Relaxed structures: Ga3Al3As5Sb

Biaxial strain was applied to Ga3Al3As5Sb in the (10-10) plane. Positive strain is tensile. Indices refer to the conventional cell of the ordered crystal (P3m1). The atoms and the rest of the lattice relaxed, so that the only stress is the imposed one.

Ga3Al3As5Sb (P3m1), relaxed in PBE (VASP):
{"group": "P3m1", "cell": {"a": 4.12, "c": 20.196}, "sites": [["Al", "1a", 0, 0, 0.9907], ["Al", "1b", "1/3", "2/3", 0.6649], ["Al", "1c", "2/3", "1/3", 0.339], ["As", "1a", 0, 0, 0.3779], ["As", "1a", 0, 0, 0.868], ["As", "1b", "1/3", "2/3", 0.5419], ["As", "1c", "2/3", "1/3", 0.2158], ["As", "1c", "2/3", "1/3", 0.704], ["Ga", "1a", 0, 0, 0.5016], ["Ga", "1b", "1/3", "2/3", 0.1755], ["Ga", "1c", "2/3", "1/3", 0.8276], ["Sb", "1b", "1/3", "2/3", 0.043]]}

Ga3Al3As5Sb (P3m1), -3% biaxial strain in the (10-10) plane, relaxed in PBE (VASP):
{"group": "Cm", "cell": {"a": 7.275, "b": 3.996, "c": 19.591, "beta": 90.87}, "sites": [["Al", "2a", 0.0035, 0, 0.9911], ["Al", "2a", 0.1685, 0.5, 0.3398], ["Al", "2a", 0.3346, 0, 0.6656], ["As", "2a", 0.1643, 0.5, 0.7031], ["As", "2a", 0.1657, 0.5, 0.2153], ["As", "2a", 0.3317, 0, 0.5412], ["As", "2a", 0.4973, 0.5, 0.8671], ["As", "2a", 0.4982, 0.5, 0.3772], ["Ga", "2a", 0.0016, 0, 0.5022], ["Ga", "2a", 0.1672, 0.5, 0.8281], ["Ga", "2a", 0.3356, 0, 0.1765], ["Sb", "2a", 0.3318, 0, 0.0428]]}

Ga3Al3As5Sb (P3m1), -1.5% biaxial strain in the (10-10) plane, relaxed in PBE (VASP):
{"group": "Cm", "cell": {"a": 7.203, "b": 4.058, "c": 19.893, "beta": 90.41}, "sites": [["Al", "2a", 0.0018, 0, 0.9909], ["Al", "2a", 0.1676, 0.5, 0.3393], ["Al", "2a", 0.3339, 0, 0.6652], ["As", "2a", 0.1654, 0.5, 0.7036], ["As", "2a", 0.1663, 0.5, 0.2156], ["As", "2a", 0.3325, 0, 0.5416], ["As", "2a", 0.4987, 0.5, 0.8676], ["As", "2a", 0.4991, 0.5, 0.3776], ["Ga", "2a", 0.0007, 0, 0.5018], ["Ga", "2a", 0.1669, 0.5, 0.8278], ["Ga", "2a", 0.3346, 0, 0.176], ["Sb", "2a", 0.3325, 0, 0.043]]}

Ga3Al3As5Sb (P3m1), +1.5% biaxial strain in the (10-10) plane, relaxed in PBE (VASP):
{"group": "Cm", "cell": {"a": 7.073, "b": 4.181, "c": 20.499, "beta": 90.39}, "sites": [["Al", "2a", 0.0017, 0, 0.9905], ["Al", "2a", 0.1673, 0.5, 0.6647], ["Al", "2a", 0.3341, 0, 0.3386], ["As", "2a", 0.166, 0.5, 0.5422], ["As", "2a", 0.3323, 0, 0.7043], ["As", "2a", 0.3328, 0, 0.216], ["As", "2a", 0.499, 0.5, 0.8684], ["As", "2a", 0.4992, 0.5, 0.3782], ["Ga", "2a", 0.0007, 0, 0.5014], ["Ga", "2a", 0.1675, 0.5, 0.1752], ["Ga", "2a", 0.3337, 0, 0.8274], ["Sb", "2a", 0.1657, 0.5, 0.043]]}

Ga3Al3As5Sb (P3m1), +3% biaxial strain in the (10-10) plane, relaxed in PBE (VASP):
{"group": "Cm", "cell": {"a": 7.015, "b": 4.243, "c": 20.802, "beta": 90.76}, "sites": [["Al", "2a", 0.1651, 0.5, 0.6615], ["Al", "2a", 0.332, 0, 0.3356], ["Al", "2a", 0.497, 0.5, 0.0098], ["As", "2a", 0.0015, 0, 0.6215], ["As", "2a", 0.0018, 0, 0.1314], ["As", "2a", 0.1678, 0.5, 0.7837], ["As", "2a", 0.1684, 0.5, 0.2955], ["As", "2a", 0.3347, 0, 0.4575], ["Ga", "2a", 0.1657, 0.5, 0.1728], ["Ga", "2a", 0.3318, 0, 0.8249], ["Ga", "2a", 0.4986, 0.5, 0.4988], ["Sb", "2a", 0.3355, 0, 0.957]]}

Ga3Al3As5Sb (P3m1), +3% biaxial strain in the (10-10) plane, other dimensions held, relaxed in PBE (VASP):
{"group": "Cm", "cell": {"a": 7.135, "b": 4.243, "c": 20.802, "beta": 90.0}, "sites": [["Al", "2a", 0.1652, 0.5, 0.6614], ["Al", "2a", 0.3324, 0, 0.3354], ["Al", "2a", 0.4981, 0.5, 0.0094], ["As", "2a", 0.0008, 0, 0.6217], ["As", "2a", 0.0016, 0, 0.1314], ["As", "2a", 0.1671, 0.5, 0.7839], ["As", "2a", 0.1679, 0.5, 0.2956], ["As", "2a", 0.3342, 0, 0.4576], ["Ga", "2a", 0.1663, 0.5, 0.1726], ["Ga", "2a", 0.3318, 0, 0.8249], ["Ga", "2a", 0.499, 0.5, 0.4987], ["Sb", "2a", 0.3354, 0, 0.9574]]}
